Relaxed structures: Ni3AgCu4In4

In Ni3AgCu4In4, every Ni atom was replaced by Co, Pd or Pt. Each began in the structure of Ni3AgCu4In4, and the atoms and the lattice relaxed within its symmetry.

Ni3AgCu4In4 (P3m1), unstable to distortion according to a learned potential, relaxed in SG4 (VASP):
{"group": "P3m1", "cell": {"a": 4.304, "c": 10.94}, "sites": [["Ag", "1a", 0, 0, 0.6685], ["Cu", "1a", 0, 0, 0.1634], ["Cu", "1b", "1/3", "2/3", 0.0072], ["Cu", "1b", "1/3", "2/3", 0.2512], ["Cu", "1c", "2/3", "1/3", 0.8241], ["In", "1a", 0, 0, 0.3987], ["In", "1a", 0, 0, 0.912], ["In", "1c", "2/3", "1/3", 0.1019], ["In", "1c", "2/3", "1/3", 0.578], ["Ni", "1b", "1/3", "2/3", 0.488], ["Ni", "1b", "1/3", "2/3", 0.7695], ["Ni", "1c", "2/3", "1/3", 0.3375]]}

Pt3AgCu4In4 (P3m1), unstable to distortion according to a learned potential, relaxed in SG4 (VASP):
{"group": "P3m1", "cell": {"a": 4.439, "c": 11.096}, "sites": [["Ag", "1a", 0, 0, 0.6619], ["Cu", "1a", 0, 0, 0.1546], ["Cu", "1b", "1/3", "2/3", 0.0095], ["Cu", "1b", "1/3", "2/3", 0.2408], ["Cu", "1c", "2/3", "1/3", 0.8393], ["In", "1a", 0, 0, 0.3945], ["In", "1a", 0, 0, 0.9093], ["In", "1c", "2/3", "1/3", 0.0945], ["In", "1c", "2/3", "1/3", 0.5927], ["Pt", "1b", "1/3", "2/3", 0.4961], ["Pt", "1b", "1/3", "2/3", 0.7719], ["Pt", "1c", "2/3", "1/3", 0.335]]}

Pt3AgCu4In4 (P3m1), held on the lattice of Ni3AgCu4In4, relaxed in PBEsol (VASP):
{"group": "P3m1", "cell": {"a": 4.29, "c": 11.017}, "sites": [["Ag", "1a", 0, 0, 0.665], ["Cu", "1a", 0, 0, 0.1597], ["Cu", "1b", "1/3", "2/3", 0.0073], ["Cu", "1b", "1/3", "2/3", 0.2353], ["Cu", "1c", "2/3", "1/3", 0.8422], ["In", "1a", 0, 0, 0.3968], ["In", "1a", 0, 0, 0.9129], ["In", "1c", "2/3", "1/3", 0.091], ["In", "1c", "2/3", "1/3", 0.5939], ["Pt", "1b", "1/3", "2/3", 0.4956], ["Pt", "1b", "1/3", "2/3", 0.7713], ["Pt", "1c", "2/3", "1/3", 0.3289]]}
